Relaxed structures: CdMg3Se4

Superlattices of CdMg3Se4 and CdMg3S4 were built with (100) interfaces. Each has n planes of Se and then n of S, and n was varied. Indices refer to the conventional cell of the ordered crystal (Cm). On the hexagonal axes of the simpler crystal in which Mg and Cd aren't told apart, (100) is of the type {0001}. Each stands free: its atoms and lattice relaxed, so the two kinds of layer share one in-plane lattice. The two pure crystals are given unstrained, in the same structure.

CdMg3Se4 (Cm), relaxed in TPSS (VASP):
{"group": "Cm", "cell": {"a": 15.689, "b": 4.288, "c": 7.414, "beta": 118.18}, "sites": [["Cd", "2a", 0.2504, 0.5, 0.0833], ["Mg", "2a", 0.0002, 0.5, 0.1656], ["Mg", "2a", 0.2494, 0, 0.5826], ["Mg", "2a", 0.4964, 0.5, 0.6648], ["Se", "2a", 0.1839, 0, 0.8433], ["Se", "2a", 0.1881, 0.5, 0.3621], ["Se", "2a", 0.4377, 0, 0.7721], ["Se", "2a", 0.4439, 0.5, 0.2762]]}

CdMg3Se4 (Cm), relaxed in WC (SIESTA):
{"group": "Cm", "cell": {"a": 15.663, "b": 4.281, "c": 7.396, "beta": 118.17}, "sites": [["Cd", "2a", 0.2495, 0, 0.5828], ["Mg", "2a", 0.0006, 0.5, 0.1661], ["Mg", "2a", 0.0029, 0, 0.6716], ["Mg", "2a", 0.2504, 0.5, 0.0829], ["Se", "2a", 0.0573, 0, 0.3901], ["Se", "2a", 0.0622, 0.5, 0.896], ["Se", "2a", 0.3122, 0, 0.9843], ["Se", "2a", 0.3148, 0.5, 0.4762]]}

CdMg3Se2S2 (Cm), 1 + 1 superlattice, relaxed in PBEsol (VASP):
{"group": "Cm", "cell": {"a": 15.159, "b": 4.147, "c": 7.167, "beta": 118.19}, "sites": [["Cd", "2a", 0.2542, 0, 0.9211], ["Mg", "2a", 0.2577, 0.5, 0.4249], ["Mg", "2a", 0.4943, 0, 0.8303], ["Mg", "2a", 0.497, 0.5, 0.3272], ["S", "2a", 0.3111, 0, 0.6384], ["S", "2a", 0.3141, 0.5, 0.1531], ["Se", "2a", 0.0572, 0, 0.7244], ["Se", "2a", 0.0644, 0.5, 0.2306]]}

CdMg3Se2S2 (Cm), 1 + 1 superlattice, relaxed in TPSS (VASP):
{"group": "Cm", "cell": {"a": 15.288, "b": 4.191, "c": 7.249, "beta": 118.25}, "sites": [["Cd", "2a", 0.2544, 0, 0.9218], ["Mg", "2a", 0.2578, 0.5, 0.4245], ["Mg", "2a", 0.4939, 0, 0.8295], ["Mg", "2a", 0.4977, 0.5, 0.3283], ["S", "2a", 0.311, 0, 0.6364], ["S", "2a", 0.3151, 0.5, 0.1563], ["Se", "2a", 0.0563, 0, 0.7237], ["Se", "2a", 0.0639, 0.5, 0.2294]]}

CdMg3Se2S2 (Cm), 1 + 1 superlattice, relaxed in WC (SIESTA):
{"group": "Cm", "cell": {"a": 15.26, "b": 4.186, "c": 7.232, "beta": 118.29}, "sites": [["Cd", "2a", 0.2453, 0.5, 0.0791], ["Mg", "2a", 0.0034, 0, 0.6732], ["Mg", "2a", 0.0048, 0.5, 0.1685], ["Mg", "2a", 0.242, 0, 0.5746], ["S", "2a", 0.1869, 0, 0.8491], ["S", "2a", 0.1888, 0.5, 0.3607], ["Se", "2a", 0.4359, 0, 0.7689], ["Se", "2a", 0.4428, 0.5, 0.2759]]}

CdMg3Se2S2 (Pm), 2 + 2 superlattice, relaxed in PBEsol (VASP):
{"group": "Pm", "cell": {"a": 7.161, "b": 4.146, "c": 13.372, "beta": 90.01}, "sites": [["Cd", "1a", 0.3332, 0, 0.2601], ["Cd", "1b", 0.833, 0.5, 0.7383], ["Mg", "1a", 0.3326, 0, 0.7379], ["Mg", "1a", 0.6656, 0, 0.5], ["Mg", "1a", 0.6699, 0, 0.0038], ["Mg", "1b", 0.1645, 0.5, 0.0003], ["Mg", "1b", 0.1679, 0.5, 0.5026], ["Mg", "1b", 0.833, 0.5, 0.2639], ["S", "1a", 0.3338, 0, 0.555], ["S", "1a", 0.6728, 0, 0.3168], ["S", "1b", 0.1611, 0.5, 0.3198], ["S", "1b", 0.8323, 0.5, 0.5493], ["Se", "1a", 0.3327, 0, 0.0632], ["Se", "1a", 0.6596, 0, 0.8112], ["Se", "1b", 0.1737, 0.5, 0.8074], ["Se", "1b", 0.8343, 0.5, 0.0703]]}

CdMg3Se2S2 (Pm), 2 + 2 superlattice, relaxed in TPSS (VASP):
{"group": "Pm", "cell": {"a": 7.239, "b": 4.187, "c": 13.487, "beta": 90.03}, "sites": [["Cd", "1a", 0.3327, 0, 0.26], ["Cd", "1b", 0.8326, 0.5, 0.7389], ["Mg", "1a", 0.3331, 0, 0.7379], ["Mg", "1a", 0.6659, 0, 0.4995], ["Mg", "1a", 0.6698, 0, 0.0045], ["Mg", "1b", 0.1647, 0.5, 0.9998], ["Mg", "1b", 0.1675, 0.5, 0.503], ["Mg", "1b", 0.8333, 0.5, 0.264], ["S", "1a", 0.3344, 0, 0.5551], ["S", "1a", 0.6745, 0, 0.3167], ["S", "1b", 0.1591, 0.5, 0.3208], ["S", "1b", 0.832, 0.5, 0.5486], ["Se", "1a", 0.3326, 0, 0.0621], ["Se", "1a", 0.658, 0, 0.8121], ["Se", "1b", 0.175, 0.5, 0.8069], ["Se", "1b", 0.835, 0.5, 0.07]]}

CdMg3Se2S2 (Pm), 2 + 2 superlattice, relaxed in WC (SIESTA):
{"group": "Pm", "cell": {"a": 7.228, "b": 4.186, "c": 13.447, "beta": 90.0}, "sites": [["Cd", "1a", 0.3335, 0, 0.2613], ["Cd", "1b", 0.8333, 0.5, 0.7376], ["Mg", "1a", 0.3328, 0, 0.7382], ["Mg", "1a", 0.6655, 0, 0.5005], ["Mg", "1a", 0.6691, 0, 0.0039], ["Mg", "1b", 0.1646, 0.5, 0.0008], ["Mg", "1b", 0.1681, 0.5, 0.5026], ["Mg", "1b", 0.8329, 0.5, 0.2639], ["S", "1a", 0.3336, 0, 0.5547], ["S", "1a", 0.6722, 0, 0.3167], ["S", "1b", 0.162, 0.5, 0.3192], ["S", "1b", 0.8325, 0.5, 0.549], ["Se", "1a", 0.3324, 0, 0.0639], ["Se", "1a", 0.6608, 0, 0.8104], ["Se", "1b", 0.1732, 0.5, 0.8071], ["Se", "1b", 0.8338, 0.5, 0.0699]]}

CdMg3S4 (Cm), relaxed in r2SCAN (VASP):
{"group": "Cm", "cell": {"a": 14.843, "b": 4.057, "c": 7.017, "beta": 118.17}, "sites": [["Cd", "2a", 0.2497, 0, 0.9168], ["Mg", "2a", 0.0038, 0, 0.3357], ["Mg", "2a", 0.2505, 0.5, 0.4172], ["Mg", "2a", 0.4996, 0, 0.8341], ["S", "2a", 0.0553, 0, 0.7232], ["S", "2a", 0.0623, 0.5, 0.2276], ["S", "2a", 0.3119, 0, 0.6363], ["S", "2a", 0.3169, 0.5, 0.1592]]}

CdMg3S4 (Cm), relaxed in PBEsol (VASP):
{"group": "Cm", "cell": {"a": 14.777, "b": 4.052, "c": 6.999, "beta": 118.24}, "sites": [["Cd", "2a", 0.2496, 0, 0.9167], ["Mg", "2a", 0.0001, 0.5, 0.8349], ["Mg", "2a", 0.0039, 0, 0.3353], ["Mg", "2a", 0.251, 0.5, 0.4179], ["S", "2a", 0.0557, 0, 0.7235], ["S", "2a", 0.0623, 0.5, 0.228], ["S", "2a", 0.3116, 0, 0.6377], ["S", "2a", 0.3158, 0.5, 0.156]]}

CdMg3S4 (Cm), relaxed in TPSS (VASP):
{"group": "Cm", "cell": {"a": 14.906, "b": 4.09, "c": 7.071, "beta": 118.26}, "sites": [["Cd", "2a", 0.2498, 0, 0.9174], ["Mg", "2a", 0.0045, 0, 0.3361], ["Mg", "2a", 0.2511, 0.5, 0.4176], ["Mg", "2a", 0.4995, 0, 0.8341], ["S", "2a", 0.0547, 0, 0.7227], ["S", "2a", 0.0623, 0.5, 0.2273], ["S", "2a", 0.3113, 0, 0.6359], ["S", "2a", 0.3169, 0.5, 0.1589]]}

CdMg3S4 (Cm), relaxed in WC (SIESTA):
{"group": "Cm", "cell": {"a": 14.87, "b": 4.092, "c": 7.063, "beta": 118.34}, "sites": [["Cd", "2a", 0.2499, 0, 0.9166], ["Mg", "2a", 0.001, 0.5, 0.8357], ["Mg", "2a", 0.0036, 0, 0.335], ["Mg", "2a", 0.2512, 0.5, 0.4186], ["S", "2a", 0.056, 0, 0.7235], ["S", "2a", 0.0619, 0.5, 0.2281], ["S", "2a", 0.3117, 0, 0.6385], ["S", "2a", 0.3148, 0.5, 0.154]]}
